BaCuSn (P63/mmc)

The starting structure is a calculated one from the Alexandria database (agm002208920).

We optimised the atoms and lattice with plane-wave PBEsol in our DFT code, keeping the symmetry. For comparison we relaxed it with the hybrid HSE06 (our DFT code).

Computing times, on virtual CPUs of a shared AMD EPYC server
Method | k-points | One run
PBEsol (our DFT code) | 9×9×4 | 33 s on 1 CPU
MS-PBEl (VASP) | 9×9×4 | not given
r2SCAN (our DFT code) | 9×9×4 | 38 s on 1 CPU
HSE06 (our DFT code) | 7×7×3 | 46 s on 4 CPUs
HSEsol+SOC (our DFT code) | 7×7×3 | 77 s on 12 CPUs
One run is the wall time to compute the 6-atom cell from scratch, at fixed geometry with those k-points, plus any analysis of its bands, orbitals and charges, which differs between methods.

The plasma energy is the unscreened one, from the bands' slopes on the Fermi surface, which was sampled on a fine grid of its own, and not on the k-mesh. It is not the plasmon's energy, which is shifted by transitions between bands. Among metals that have been measured, Drude fits to optical data mostly come within 10% of such values for simple and noble metals. They are up to about 40% lower for transition metals and their compounds, and lower still for strongly correlated ones. The mean over directions is a root mean square, and can be far from the value in any one direction: here the values in the basal plane and along c differ by a factor of up to 2.8. The resistivity is only the part that phonons cause in a perfect, ordered crystal, by the Boltzmann equation with harmonic phonons and no thermal expansion. In tests, half of 74 compounds measured 1.1 to 2 times r2SCAN's value, or 1.2 to 2.1 times PBEsol's, in part from their defects. A quarter measured more, carbides often several times as much, and a few about a third less than was computed. The mean over directions is the inverse of the mean conductivity, and is near a polycrystal's value. HSE06 tends to make a metal's bands too wide and its moments too large, so a GGA is often nearer to measurement.

Formation energy (eV/atom): PBEsol gives −0.379, HSE06 gives −0.422
Volume per atom (Å³): PBEsol gives 28.92, HSE06 gives 30.81
Resistivity from phonons at 300 K (mean over directions), in μΩ cm: PBEsol gives 35.2
Drude plasma energy (mean over directions), in eV: PBEsol gives 4.25

It has no band gap in PBEsol. It has none in HSE06 or HSEsol+SOC either.

At 0 K, PBEsol finds no imaginary vibration in a supercell of 192 atoms.

The crystal is hexagonal (P63/mmc). Its primitive cell in extended XYZ format, in Å:
6
Lattice="4.4694 0 0 -2.2347 3.8706 0 0 0 10.0319" pbc="T T T"
Cu 0 2.58 2.508
Cu 2.235 1.29 7.524
Sn 0 2.58 7.524
Sn 2.235 1.29 2.508
Ba 0 0 0
Ba 0 0 5.016